Cubic CoPO from first principles

CoPO was modelled from CoPS (P213) by replacing S by O.

Method
Structure relaxed by r2SCAN in the program VASP. Relaxed separately: the hybrid HSE06 (VASP) and PBEsol (VASP).

Computing times, on virtual CPUs of a shared AMD EPYC server
Method | k-points | One run
r2SCAN (VASP) | 5×5×5 | not given
PBEsol (VASP) | 5×5×5 | not given
rSCAN (GPAW) | 5×5×5 | 4.8 min on 2 CPUs
MGGAC (VASP) | 5×5×5 | not given
CAM-B3LYP (VASP) | 3×3×3 | not given
HSE06 (VASP) | 3×3×3 | not given
One run is the wall time to compute the 12-atom cell from scratch, at fixed geometry with those k-points, plus any analysis of its bands, orbitals and charges, which differs between methods. Semilocal runs correct the energies, forces and stresses of HSE06 (VASP) for a coarse k-mesh, and a single run's time leaves them out.

The properties listed below are for a state with no moment on Co. The formation energy's elemental references include orthorhombic P. The HSE06 k-mesh is coarse, which can put its gap about 0.05 eV off.

Structure
The crystal is cubic (P213). Its primitive cell in POSCAR format:
CoPO
1.0
5.0065 0 0
0 5.0065 0
0 0 5.0065
P O Co
4 4 4
Direct
0.8432 0.8432 0.8432
0.6568 0.1568 0.3432
0.3432 0.6568 0.1568
0.1568 0.3432 0.6568
0.6536 0.6536 0.6536
0.8464 0.3464 0.1536
0.1536 0.8464 0.3464
0.3464 0.1536 0.8464
0.2478 0.2478 0.2478
0.2522 0.7522 0.7478
0.7478 0.2522 0.7522
0.7522 0.7478 0.2522

Co has 3 O at 2.12 and 3 P at 2.15 Å.

Properties
Property | r2SCAN | HSE06 | PBEsol
Band gap (eV) | 1.72 | 2.92 | 1.37
Formation energy (eV/atom) | −1.093 | −1.037 | −1.092
Volume per atom (Å³) | 10.46 | 10.33 | 10.20
Mean static permittivity | n/a | n/a | 22.4
Bulk modulus (GPa) | 182 | n/a | 194
Harmonic-mean electron mass (m_e) | 1.785 | 2.018 | 1.720

In r2SCAN the gap is indirect; the valence edge is mainly Co d; the conduction edge is mainly Co d. CAM-B3LYP typically makes a semiconductor's gap 2.5 eV too wide. The hybrid CAM-B3LYP in the program VASP disagrees on the band gap, giving 5.97 eV.

Stability
At 0 K, PBEsol finds no imaginary vibration at the zone centre.